Relaxed structures: Ta2MoS4Te2

In Ta2MoS4Te2, every Mo atom was replaced by Sn, Hf or W. Each began in the structure of Ta2MoS4Te2, and the atoms and the lattice relaxed within its symmetry.

Ta2MoS4Te2 (P3m1), unstable to distortion according to a learned potential, relaxed in rev-vdW-DF2 (VASP):
{"group": "P3m1", "cell": {"a": 3.371, "c": 19.849}, "sites": [["Mo", "1a", 0, 0, 0.6427], ["S", "1a", 0, 0, 0.2331], ["S", "1a", 0, 0, 0.3895], ["S", "1b", "1/3", "2/3", 0.0828], ["S", "1b", "1/3", "2/3", 0.9264], ["Ta", "1a", 0, 0, 0.0048], ["Ta", "1b", "1/3", "2/3", 0.311], ["Te", "1b", "1/3", "2/3", 0.5471], ["Te", "1b", "1/3", "2/3", 0.738]]}

Ta2SnS4Te2 (P3m1), unstable to distortion according to a learned potential, relaxed in rev-vdW-DF2 (VASP):
{"group": "P3m1", "cell": {"a": 3.338, "c": 21.239}, "sites": [["S", "1a", 0, 0, 0.2252], ["S", "1a", 0, 0, 0.3723], ["S", "1b", "1/3", "2/3", 0.0848], ["S", "1b", "1/3", "2/3", 0.9378], ["Sn", "1a", 0, 0, 0.648], ["Ta", "1a", 0, 0, 0.0114], ["Ta", "1b", "1/3", "2/3", 0.2985], ["Te", "1b", "1/3", "2/3", 0.5218], ["Te", "1b", "1/3", "2/3", 0.7758]]}

Ta2HfS4Te2 (P3m1), unstable to distortion according to a learned potential, relaxed in rev-vdW-DF2 (VASP):
{"group": "P3m1", "cell": {"a": 3.361, "c": 20.373}, "sites": [["Hf", "1a", 0, 0, 0.6445], ["S", "1a", 0, 0, 0.2302], ["S", "1a", 0, 0, 0.3828], ["S", "1b", "1/3", "2/3", 0.0839], ["S", "1b", "1/3", "2/3", 0.9313], ["Ta", "1a", 0, 0, 0.0079], ["Ta", "1b", "1/3", "2/3", 0.3061], ["Te", "1b", "1/3", "2/3", 0.5365], ["Te", "1b", "1/3", "2/3", 0.7524]]}
